Trigonal Mn3SnAs from first principles

This crystal was built from Mn3SnN (Pm-3m) by replacing N by C, then replacing C by As.

Method
We optimised the atoms and lattice with plane-wave PBE, keeping the symmetry. We then ran r2SCAN on the result. For comparison we relaxed it with the machine-learned potential MACE-MPA-0.

Computing times, on virtual CPUs of a shared Intel Xeon (Granite Rapids) server
Method | k-points | One run
PBE | 8×8×8 | 2.4 min on 4 CPUs
r2SCAN | 8×8×8 | 2.9 min on 4 CPUs
HSEsol | 4×4×4 | 1.9 min on 12 CPUs
MACE-MPA-0 | n/a | under 1 s on 1 CPU
One run is the wall time to compute the 10-atom cell from scratch, at fixed geometry with those k-points, plus any analysis of its bands, orbitals and charges, which differs between methods.

The cell's proportions changed by 49% as it relaxed. A machine-learned potential finds that this structure, once disturbed, distorts and gains at least 261 meV per atom. The formation energy's elemental references include antiferromagnetic fcc Mn. The density of states is a broadened average over interpolated bands, and can be 20% or more from the value at the Fermi level itself. Bulk Mn3SnAs was computed with one antiparallel order, which can lower its symmetry. At its relaxed geometry under PBE, the parallel order ends about 45 meV per magnetic atom lower, so the moment, gap and stability given are not the ground state's.

Structure
The crystal is trigonal (R-3m). Its 10-atom cell in POSCAR format:
Mn3SnAs
1.0
-2.7502 1.5878 7.0834
0 -3.1757 7.0834
2.7502 1.5878 7.0834
As Mn Sn
2 6 2
Direct
0.25 0.25 0.25
0.75 0.75 0.75
0 0.5 0
0.5 0 0
0 0 0.5
0.5 0 0.5
0 0.5 0.5
0.5 0.5 0
0 0 0
0.5 0.5 0.5

Properties
Formation energy (eV/atom): PBE gives 0.290, MACE-MPA-0 gives 0.201
Volume per atom (Å³): PBE gives 18.56, MACE-MPA-0 gives 19.21
Bulk modulus (GPa): MACE-MPA-0 gives 69
Density of states within 0.4 eV of E_F (states/eV per atom): PBE gives 0.76, r2SCAN gives 0.68

It has no band gap in PBE, and the states at the Fermi level are mainly Mn d.

Stability
At 0 K, MACE-MPA-0 finds it unstable, with imaginary vibration at the zone centre (down to 50i cm⁻¹). In PBE it is unstable against its elements.